Relaxed structures: Rh4Pt

Films of Rh4Pt were cut with (001), (100), (110) or (101) faces. Each has the bulk's composition, and bare surfaces. Indices refer to the conventional cell of the ordered crystal (I4/m). On the cubic axes of the simpler crystal in which Rh and Pt aren't told apart, (001) is of the type {100}, (100) is of the type {310}, (110) is of the type {210} and (101) is of the type {531}. The in-plane lattice was held at the bulk's, and all atoms relaxed.

The (001) surface of Rh4Pt (I4/m), 7.6 Å film, relaxed in r2SCAN:
20
Lattice="6.0527 0 0 0 6.0527 0 0 0 18.7115" pbc="T T F"
Pt 3.026 3.026 6.507
Rh 1.824 0.604 6.565
Rh 5.449 1.824 6.565
Rh 0.604 4.229 6.565
Rh 4.229 5.449 6.565
Pt 0 0 8.41
Rh 3.631 1.194 8.395
Rh 1.194 2.422 8.395
Rh 4.858 3.631 8.395
Rh 2.422 4.858 8.395
Rh 1.832 0.604 10.316
Rh 5.448 1.832 10.316
Pt 3.026 3.026 10.302
Rh 0.604 4.221 10.316
Rh 4.221 5.448 10.316
Rh 3.63 1.202 12.146
Rh 1.202 2.422 12.146
Rh 4.85 3.63 12.146
Rh 2.422 4.85 12.146
Pt 0 0 12.204

The (001) surface of Rh4Pt (I4/m), 7.6 Å film, relaxed in PBEsol:
20
Lattice="6.0195 0 0 0 6.0195 0 0 0 18.7115" pbc="T T F"
Pt 3.01 3.01 6.525
Rh 1.813 0.601 6.577
Rh 5.419 1.813 6.577
Rh 0.601 4.207 6.577
Rh 4.207 5.419 6.577
Pt 0 0 8.411
Rh 3.609 1.19 8.399
Rh 1.19 2.41 8.399
Rh 4.83 3.609 8.399
Rh 2.41 4.83 8.399
Rh 1.82 0.6 10.312
Rh 5.42 1.82 10.312
Pt 3.01 3.01 10.301
Rh 0.6 4.2 10.312
Rh 4.2 5.42 10.312
Rh 3.61 1.197 12.135
Rh 1.197 2.409 12.135
Rh 4.822 3.61 12.135
Rh 2.409 4.822 12.135
Pt 0 0 12.186

The (100) surface of Rh4Pt (I4/m), 9.0 Å film, relaxed in r2SCAN:
15
Lattice="3.8283 0 0 0 6.0527 0 0 0 21.4076" pbc="T T F"
Rh 1.914 5.461 6.651
Rh 0 1.155 7.181
Pt 1.914 2.993 7.626
Rh 0 4.81 8.268
Rh 1.914 0.628 8.9
Rh 0 2.464 9.507
Rh 1.914 4.217 10.108
Pt 0 0 10.704
Rh 1.914 1.835 11.3
Rh 0 3.589 11.9
Rh 1.914 5.424 12.507
Rh 0 1.243 13.139
Pt 1.914 3.06 13.782
Rh 0 4.898 14.227
Rh 1.914 0.591 14.756

The (100) surface of Rh4Pt (I4/m), 9.0 Å film, relaxed in PBEsol:
15
Lattice="3.8077 0 0 0 6.0195 0 0 0 21.4076" pbc="T T F"
Rh 1.904 5.44 6.669
Rh 0 1.152 7.199
Pt 1.904 2.984 7.65
Rh 0 4.79 8.283
Rh 1.904 0.626 8.915
Rh 0 2.448 9.511
Rh 1.904 4.196 10.11
Pt 0 0 10.704
Rh 1.904 1.824 11.298
Rh 0 3.572 11.896
Rh 1.904 5.394 12.492
Rh 0 1.23 13.125
Pt 1.904 3.036 13.757
Rh 0 4.868 14.209
Rh 1.904 0.58 14.738

The (110) surface of Rh4Pt (I4/m), 8.5 Å film, relaxed in r2SCAN:
10
Lattice="3.8283 0 0 -1.9142 4.2799 0 0 0 20.6614" pbc="T T F"
Rh 1.914 3.403 6.607
Rh 0 1.748 7.382
Pt 1.914 0.052 8.126
Rh 1.914 2.573 9.077
Rh 0 0.847 9.923
Rh 0 3.432 10.738
Rh 1.914 1.707 11.584
Pt 1.914 4.228 12.535
Rh 0 2.532 13.279
Rh 1.914 0.877 14.055

The (110) surface of Rh4Pt (I4/m), 8.5 Å film, relaxed in PBEsol:
10
Lattice="3.8077 0 0 -1.9039 4.2564 0 0 0 20.6614" pbc="T T F"
Rh 1.904 3.383 6.626
Rh 0 1.732 7.398
Pt 1.904 0.045 8.143
Rh 1.904 2.555 9.083
Rh 0 0.844 9.925
Rh 0 3.413 10.737
Rh 1.904 1.702 11.578
Pt 1.904 4.212 12.518
Rh 0 2.524 13.263
Rh 1.904 0.874 14.036

The (101) surface of Rh4Pt (I4/m), 9.7 Å film, relaxed in r2SCAN:
15
Lattice="4.6885 0.0001 0 -0.7816 4.6229 0 0 0 22.0208" pbc="T T F"
Rh 1.604 1.009 6.68
Rh 3.144 4.51 7.214
Pt 0.776 3.257 7.67
Rh 3.16 2.126 8.433
Rh 0.774 0.917 9.097
Rh 2.34 4.354 9.723
Rh 0 3.184 10.383
Pt 2.345 1.981 11.01
Rh 0.001 0.777 11.638
Rh 1.568 4.23 12.298
Rh 3.915 3.045 12.924
Rh 1.53 1.835 13.588
Pt 3.914 0.704 14.35
Rh 0.764 4.074 14.807
Rh 3.086 2.952 15.341

The (101) surface of Rh4Pt (I4/m), 9.7 Å film, relaxed in PBEsol:
15
Lattice="4.6628 0 0 -0.7773 4.5976 0 0 0 22.0208" pbc="T T F"
Rh 1.591 1.007 6.697
Rh 3.122 4.484 7.236
Pt 0.77 3.242 7.702
Rh 3.138 2.112 8.446
Rh 0.766 0.911 9.109
Rh 2.326 4.331 9.731
Rh 0 3.167 10.385
Pt 2.332 1.97 11.01
Rh 0.002 0.773 11.636
Rh 1.56 4.206 12.29
Rh 3.898 3.028 12.912
Rh 1.526 1.828 13.575
Pt 3.894 0.698 14.319
Rh 0.764 4.053 14.785
Rh 3.073 2.933 15.324
